Crystal record: Zr4SSe5Te2 (Pm)

This crystal was derived from Mo4SSe5Te2 (Pm; itself made from Mo2Se3Te by substitution) by replacing Mo by Zr.

How was it computed?
The geometry is from PBE+D3(BJ) (VASP, 450 eV cutoff) under symmetry constraints. Single-point runs followed with r2SCAN+rVV10 (VASP).

Computing times, on virtual CPUs of a shared server
Method | k-points | One run
PBE+D3(BJ) (VASP) | 5×9×2 | 3.4 min on 2 CPUs
r2SCAN+rVV10 (VASP) | 5×9×2 | 5.7 min on 4 CPUs
One run is the wall time to compute the 12-atom cell from scratch, at fixed geometry with those k-points, plus any analysis of its bands, orbitals and charges, which differs between methods.

The density of states is a broadened average over interpolated bands, and can be 20% or more from the value at the Fermi level itself. The formation energy's elemental references include the S8 molecule.

Where are the atoms?
data_Zr4SSe5Te2
_symmetry_space_group_name_H-M 'Pm'
_symmetry_Int_Tables_number 6
_cell_length_a 6.398
_cell_length_b 3.701
_cell_length_c 12.762
_cell_angle_alpha 90
_cell_angle_beta 90.08
_cell_angle_gamma 90
loop_
_atom_site_label
_atom_site_fract_x
_atom_site_fract_y
_atom_site_fract_z
S1 0.4996 0.5 0.6201
Se1 0.8319 0.5 0.124
Se2 0.836 0.5 0.3862
Se3 0.9975 0 0.6076
Se4 0.3359 0 0.1258
Se5 0.3329 0 0.3882
Zr1 0.0007 0 0.253
Zr2 0.8291 0.5 0.7327
Zr3 0.5006 0.5 0.2594
Zr4 0.3366 0 0.7286
Te1 0.0013 0 0.8858
Te2 0.4979 0.5 0.8887

What does the calculation predict?
Formation energy (eV/atom): PBE+D3(BJ) gives −1.128
Volume per atom (Å³): PBE+D3(BJ) gives 25.19
Density of states within 0.4 eV of E_F (states/eV per atom): PBE+D3(BJ) gives 0.46, r2SCAN+rVV10 gives 0.34

It has no band gap in PBE+D3(BJ), and the states at the Fermi level are mainly Zr d and Te p.